Relaxed structures: Pb2SnS3

Films of Pb2SnS3 were cut with (001), (010), (100) or (110) faces. Each has the bulk's composition, and bare surfaces. Indices refer to the conventional cell of the ordered crystal (Pmmn). On the cubic axes of the simpler crystal in which Sn and Pb aren't told apart, (001) is of the type {100}, (010) is of the type {110}, (100) is of the type {110} and (110) is of the type {210}. The in-plane lattice was held at the bulk's, and all atoms relaxed.

The (001) surface of Pb2SnS3 (Pmmn), 11.8 Å film, relaxed in PBEsol:
24
Lattice="4.1264 0 0 0 12.3893 0 0 0 21.8084" pbc="T T F"
Sn 0 0 6.536
Pb 0 4.08 6.53
Pb 0 8.309 6.53
S 2.063 2.014 6.607
S 2.063 10.375 6.607
S 2.063 6.195 6.689
S 0 0 9.148
S 0 4.175 9.241
S 0 8.214 9.241
Pb 2.063 2.069 9.347
Sn 2.063 6.195 9.287
Pb 2.063 10.321 9.347
Sn 0 0 12.521
Pb 0 4.126 12.462
Pb 0 8.263 12.462
S 2.063 2.019 12.567
S 2.063 10.37 12.567
S 2.063 6.195 12.661
S 0 0 15.12
S 0 4.18 15.201
S 0 8.209 15.201
Pb 2.063 2.114 15.279
Sn 2.063 6.195 15.272
Pb 2.063 10.275 15.279

The (001) surface of Pb2SnS3 (Pmmn), 11.8 Å film, relaxed in r2SCAN:
24
Lattice="4.1856 0 0 0 12.5442 0 0 0 21.8084" pbc="T T F"
Sn 0 0 6.344
Pb 0 4.13 6.369
Pb 0 8.415 6.369
S 2.093 2.045 6.549
S 2.093 10.499 6.549
S 2.093 6.272 6.629
S 0 0 8.912
S 0 4.217 9.049
S 0 8.327 9.049
Pb 2.093 2.085 9.248
Sn 2.093 6.272 9.184
Pb 2.093 10.459 9.248
Sn 0 0 12.625
Pb 0 4.187 12.56
Pb 0 8.357 12.56
S 2.093 2.055 12.76
S 2.093 10.489 12.76
S 2.093 6.272 12.896
S 0 0 15.179
S 0 4.227 15.26
S 0 8.317 15.26
Pb 2.093 2.142 15.439
Pb 2.093 10.402 15.439
Sn 2.093 6.272 15.465

The (010) surface of Pb2SnS3 (Pmmn), 12.4 Å film, relaxed in PBEsol:
12
Lattice="5.8821 0 0 0 4.1264 0 0 0 23.3549" pbc="T T F"
Pb 4.468 0 6.452
S 1.496 0 6.683
S 4.442 2.063 8.215
Sn 1.501 2.063 8.386
Pb 4.416 0 10.701
S 1.47 0 10.812
S 4.412 2.063 12.543
Pb 1.466 2.063 12.654
Sn 4.381 0 14.969
S 1.44 0 15.14
S 4.386 2.063 16.672
Pb 1.415 2.063 16.903

The (100) surface of Pb2SnS3 (Pmmn), 12.4 Å film, relaxed in PBEsol:
36
Lattice="12.3893 0 0 0 5.8821 0 0 0 23.3167" pbc="T T F"
Pb 2.089 1.304 6.376
Pb 10.3 1.304 6.376
Sn 6.195 1.152 6.49
S 1.997 4.383 6.609
S 10.392 4.383 6.609
S 6.195 4.438 6.65
S 0 1.458 8.126
S 4.157 1.4 8.177
S 8.233 1.4 8.177
Sn 0 4.339 8.294
Pb 4.11 4.305 8.427
Pb 8.279 4.305 8.427
Pb 2.063 1.452 10.612
Pb 10.326 1.452 10.612
Sn 6.195 1.401 10.719
S 6.195 4.49 10.838
S 2.03 4.399 10.886
S 10.36 4.399 10.886
S 4.165 1.483 12.431
S 8.224 1.483 12.431
S 0 1.392 12.479
Sn 0 4.481 12.598
Pb 4.132 4.43 12.705
Pb 8.258 4.43 12.705
Pb 2.084 1.577 14.89
Pb 10.305 1.577 14.89
Sn 6.195 1.543 15.023
S 2.038 4.483 15.14
S 10.351 4.483 15.14
S 6.195 4.424 15.191
S 0 1.444 16.667
S 4.198 1.499 16.708
S 8.192 1.499 16.708
Sn 0 4.73 16.826
Pb 4.105 4.578 16.94
Pb 8.284 4.578 16.94

The (100) surface of Pb2SnS3 (Pmmn), 12.4 Å film, relaxed in r2SCAN:
36
Lattice="12.5442 0 0 0 6.0795 0 0 0 23.3167" pbc="T T F"
Pb 2.123 1.275 6.188
Pb 10.421 1.275 6.188
Sn 6.272 1.164 6.349
S 2.022 4.629 6.495
S 10.522 4.629 6.495
S 6.272 4.68 6.579
S 0 1.671 7.89
S 4.19 1.495 7.988
S 8.354 1.495 7.988
Sn 0 4.41 8.132
Pb 4.15 4.413 8.305
Pb 8.394 4.413 8.305
Pb 2.098 1.488 10.599
Pb 10.446 1.488 10.599
Sn 6.272 1.366 10.746
S 2.084 4.535 10.918
S 10.46 4.535 10.918
S 6.272 4.773 10.873
S 0 1.306 12.444
S 4.188 1.544 12.398
S 8.356 1.544 12.398
Sn 0 4.713 12.571
Pb 4.174 4.592 12.718
Pb 8.37 4.592 12.718
Pb 2.122 1.666 15.011
Pb 10.423 1.666 15.011
Sn 6.272 1.67 15.185
S 2.082 4.585 15.328
S 10.462 4.585 15.328
S 6.272 4.408 15.427
S 0 1.399 16.738
S 4.25 1.451 16.822
S 8.294 1.451 16.822
Sn 0 4.916 16.968
Pb 4.149 4.805 17.129
Pb 8.395 4.805 17.129

The (110) surface of Pb2SnS3 (Pmmn), 11.7 Å film, relaxed in PBEsol:
36
Lattice="5.8821 0 0 0 13.0584 0 0 0 23.4809" pbc="T T F"
S 1.39 5.262 6.64
S 4.492 11.791 6.64
Pb 4.487 5.122 6.714
Pb 1.395 11.651 6.714
Sn 4.373 1.069 7.74
Sn 1.509 7.598 7.74
S 1.583 1.047 7.845
S 4.299 7.576 7.845
Pb 1.472 3.845 9.04
Pb 4.41 10.375 9.04
S 4.41 3.926 9.188
S 1.472 10.455 9.188
S 4.47 0.094 10.202
S 1.412 6.623 10.202
Pb 1.493 0.002 10.429
Pb 4.39 6.531 10.429
S 1.221 2.608 11.74
Sn 4.502 2.608 11.74
Sn 1.38 9.138 11.74
S 4.661 9.138 11.74
Pb 1.493 5.215 13.052
Pb 4.39 11.744 13.052
S 4.47 5.123 13.279
S 1.412 11.652 13.279
S 4.41 1.291 14.292
S 1.472 7.82 14.292
Pb 1.472 1.371 14.441
Pb 4.41 7.901 14.441
S 1.583 4.17 15.635
S 4.299 10.699 15.635
Sn 4.373 4.148 15.741
Sn 1.509 10.677 15.741
Pb 4.487 0.095 16.767
S 4.492 6.484 16.841
Pb 1.395 6.624 16.767
S 1.39 13.014 16.841

The (110) surface of Pb2SnS3 (Pmmn), 11.7 Å film, relaxed in r2SCAN:
36
Lattice="6.0795 0 0 0 13.224 0 0 0 23.4809" pbc="T T F"
S 1.236 5.329 6.61
S 4.843 11.941 6.61
Pb 4.578 5.168 6.673
Pb 1.501 11.78 6.673
Sn 4.58 1.058 7.673
Sn 1.499 7.67 7.673
S 1.909 1.008 7.807
S 4.17 7.62 7.807
Pb 1.475 3.92 9.012
Pb 4.605 10.532 9.012
S 4.389 4.037 9.179
S 1.691 10.649 9.179
S 4.841 0.081 10.117
S 1.239 6.693 10.117
Pb 1.599 0.016 10.397
Pb 4.48 6.628 10.397
S 1.053 2.642 11.74
Sn 4.627 2.642 11.74
Sn 1.453 9.254 11.74
S 5.027 9.254 11.74
Pb 1.599 5.267 13.084
Pb 4.48 11.879 13.084
S 4.841 5.202 13.363
S 1.239 11.814 13.363
S 4.389 1.246 14.302
S 1.691 7.858 14.302
Pb 1.475 1.363 14.469
Pb 4.605 7.975 14.469
S 1.909 4.275 15.673
S 4.17 10.887 15.673
Sn 4.58 4.225 15.808
Sn 1.499 10.837 15.808
Pb 4.578 0.115 16.807
Pb 1.501 6.727 16.807
S 4.843 6.566 16.871
S 1.236 13.178 16.871
